Relaxed structures: PdZrAs2

Films of PdZrAs2 with (100) faces were cut to different thicknesses. Each has the bulk's composition, and bare surfaces. Indices refer to the conventional cell of the ordered crystal (P4/nmm). The in-plane lattice was held at the bulk's, and all atoms relaxed.

PdZrAs2 (P4/nmm), relaxed in r2SCAN+D3(BJ):
{"group": "P4/nmm", "origin": 2, "cell": {"a": 3.857, "c": 9.308}, "sites": [["As", "2b", 0.25, 0.75, 0.5], ["As", "2c", 0.25, 0.25, 0.1841], ["Pd", "2a", 0.25, 0.75, 0], ["Zr", "2c", 0.25, 0.25, 0.7277]]}

The (100) surface of PdZrAs2 (P4/nmm), 3.9 Å film, relaxed in r2SCAN:
8
Lattice="3.8791 0 0 0 9.3763 0 0 0 14.9316" pbc="T T F"
As 0 1.03 6.164
Pd 1.94 8.815 6.278
As 1.94 4.826 6.643
Zr 0 7.125 7.374
Zr 1.94 2.251 7.558
As 0 4.55 8.288
Pd 0 0.561 8.653
As 1.94 8.346 8.767

The (100) surface of PdZrAs2 (P4/nmm), 3.9 Å film, relaxed in PBEsol:
8
Lattice="3.8632 0 0 0 9.1863 0 0 0 14.9316" pbc="T T F"
As 0 1.043 6.197
Pd 1.932 8.694 6.265
As 1.932 4.748 6.639
Zr 0 6.968 7.305
Zr 1.932 2.218 7.626
As 0 4.439 8.293
Pd 0 0.492 8.666
As 1.932 8.143 8.735

The (100) surface of PdZrAs2 (P4/nmm), 3.9 Å film, relaxed in r2SCAN+D3(BJ):
8
Lattice="3.8568 0 0 0 9.3103 0 0 0 14.9316" pbc="T T F"
As 0 1.044 6.166
Pd 1.928 8.76 6.273
As 1.928 4.796 6.637
Zr 0 7.066 7.353
Zr 1.928 2.244 7.579
As 0 4.514 8.294
Pd 0 0.551 8.659
As 1.928 8.267 8.766

The (100) surface of PdZrAs2 (P4/nmm), 5.8 Å film, relaxed in r2SCAN:
12
Lattice="3.8791 0 0 0 9.3763 0 0 0 16.8632" pbc="T T F"
As 0 1.575 6.288
Pd 1.94 0.075 6.521
As 1.94 4.756 6.473
Zr 0 6.776 6.828
Pd 0 0.189 8.432
Zr 1.94 2.505 8.432
As 0 4.622 8.432
As 1.94 7.713 8.432
Zr 0 6.776 10.035
Pd 1.94 0.075 10.343
As 1.94 4.756 10.39
As 0 1.575 10.575

The (100) surface of PdZrAs2 (P4/nmm), 5.8 Å film, relaxed in PBEsol:
12
Lattice="3.8632 0 0 0 9.1863 0 0 0 16.8632" pbc="T T F"
As 0 1.569 6.273
Pd 1.932 0.076 6.544
As 1.932 4.639 6.507
Zr 0 6.679 6.812
Pd 0 0.155 8.432
Zr 1.932 2.417 8.432
As 0 4.531 8.432
As 1.932 7.525 8.432
Zr 0 6.679 10.051
Pd 1.932 0.076 10.319
As 1.932 4.639 10.357
As 0 1.569 10.59

The (100) surface of PdZrAs2 (P4/nmm), 5.8 Å film, relaxed in r2SCAN+D3(BJ):
12
Lattice="3.8568 0 0 0 9.3103 0 0 0 16.8632" pbc="T T F"
As 0 1.576 6.273
Pd 1.928 0.066 6.512
As 1.928 4.712 6.473
Zr 0 6.737 6.821
Pd 0 0.195 8.432
Zr 1.928 2.481 8.432
As 0 4.589 8.432
As 1.928 7.659 8.432
Zr 0 6.737 10.042
Pd 1.928 0.066 10.351
As 1.928 4.712 10.39
As 0 1.576 10.59

The (100) surface of PdZrAs2 (P4/nmm), 7.7 Å film, relaxed in r2SCAN:
16
Lattice="3.8791 0 0 0 9.3763 0 0 0 18.7948" pbc="T T F"
As 0 1.532 6.296
As 1.94 4.81 6.351
Pd 1.94 0.02 6.529
Zr 0 6.74 6.869
Zr 1.94 2.596 8.24
Pd 0 0.192 8.445
As 1.94 7.68 8.439
As 0 4.655 8.464
As 1.94 4.721 10.331
As 0 1.696 10.356
Pd 1.94 9.184 10.35
Zr 0 6.78 10.554
Zr 1.94 2.636 11.926
Pd 0 9.357 12.266
As 0 4.566 12.444
As 1.94 7.845 12.499

The (100) surface of PdZrAs2 (P4/nmm), 7.7 Å film, relaxed in PBEsol:
16
Lattice="3.8632 0 0 0 9.1863 0 0 0 18.7948" pbc="T T F"
As 0 1.522 6.298
As 1.932 4.697 6.43
Pd 1.932 0.004 6.519
Zr 0 6.679 6.875
Zr 1.932 2.494 8.294
Pd 0 0.125 8.423
As 0 4.565 8.448
As 1.932 7.5 8.493
As 0 1.687 10.302
As 1.932 4.621 10.346
Pd 1.932 9.061 10.372
Zr 0 6.692 10.501
Zr 1.932 2.507 11.92
Pd 0 9.182 12.276
As 0 4.49 12.365
As 1.932 7.665 12.496

The (100) surface of PdZrAs2 (P4/nmm), 7.7 Å film, relaxed in r2SCAN+D3(BJ):
16
Lattice="3.8568 0 0 0 9.3103 0 0 0 18.7948" pbc="T T F"
As 0 1.533 6.291
As 1.928 4.768 6.358
Pd 1.928 0.008 6.513
Zr 0 6.706 6.867
Zr 1.928 2.567 8.252
Pd 0 0.173 8.434
As 0 4.624 8.463
As 1.928 7.621 8.456
As 0 1.69 10.339
As 1.928 4.686 10.332
Pd 1.928 9.137 10.36
Zr 0 6.743 10.543
Zr 1.928 2.605 11.928
Pd 0 9.303 12.281
As 0 4.542 12.437
As 1.928 7.778 12.503

The (100) surface of PdZrAs2 (P4/nmm), 9.7 Å film, relaxed in r2SCAN:
20
Lattice="3.8791 0 0 0 9.3763 0 0 0 20.7263" pbc="T T F"
As 0 1.542 6.322
As 1.94 4.795 6.418
Pd 1.94 0.042 6.505
Zr 0 6.788 6.87
Pd 0 0.158 8.449
Zr 1.94 2.553 8.399
As 0 4.636 8.395
As 1.94 7.703 8.44
As 0 1.764 10.363
As 1.94 4.666 10.363
Zr 0 6.792 10.363
Pd 1.94 9.244 10.363
Pd 0 0.158 12.278
Zr 1.94 2.553 12.327
As 0 4.636 12.332
As 1.94 7.703 12.286
Zr 0 6.788 13.856
Pd 1.94 0.042 14.221
As 1.94 4.795 14.309
As 0 1.542 14.404

The (100) surface of PdZrAs2 (P4/nmm), 9.7 Å film, relaxed in PBEsol:
20
Lattice="3.8632 0 0 0 9.1863 0 0 0 20.7263" pbc="T T F"
As 0 1.548 6.334
Pd 1.932 0.044 6.515
As 1.932 4.657 6.47
Zr 0 6.696 6.87
Pd 0 0.119 8.443
Zr 1.932 2.46 8.413
As 0 4.546 8.398
As 1.932 7.527 8.463
As 0 1.741 10.363
As 1.932 4.574 10.363
Zr 0 6.677 10.363
Pd 1.932 9.115 10.363
Pd 0 0.119 12.284
Zr 1.932 2.46 12.313
As 0 4.546 12.328
As 1.932 7.527 12.263
Zr 0 6.696 13.856
Pd 1.932 0.044 14.211
As 1.932 4.657 14.256
As 0 1.548 14.392

The (100) surface of PdZrAs2 (P4/nmm), 9.7 Å film, relaxed in r2SCAN+D3(BJ):
20
Lattice="3.8568 0 0 0 9.3103 0 0 0 20.7263" pbc="T T F"
As 0 1.552 6.327
As 1.928 4.748 6.424
Pd 1.928 0.037 6.495
Zr 0 6.749 6.866
Pd 0 0.143 8.443
Zr 1.928 2.526 8.404
As 0 4.607 8.399
As 1.928 7.642 8.452
As 0 1.754 10.363
As 1.928 4.631 10.363
Zr 0 6.745 10.363
Pd 1.928 9.204 10.363
Pd 0 0.143 12.284
Zr 1.928 2.526 12.322
As 0 4.607 12.328
As 1.928 7.642 12.275
Zr 0 6.749 13.86
Pd 1.928 0.037 14.231
As 1.928 4.748 14.302
As 0 1.552 14.399
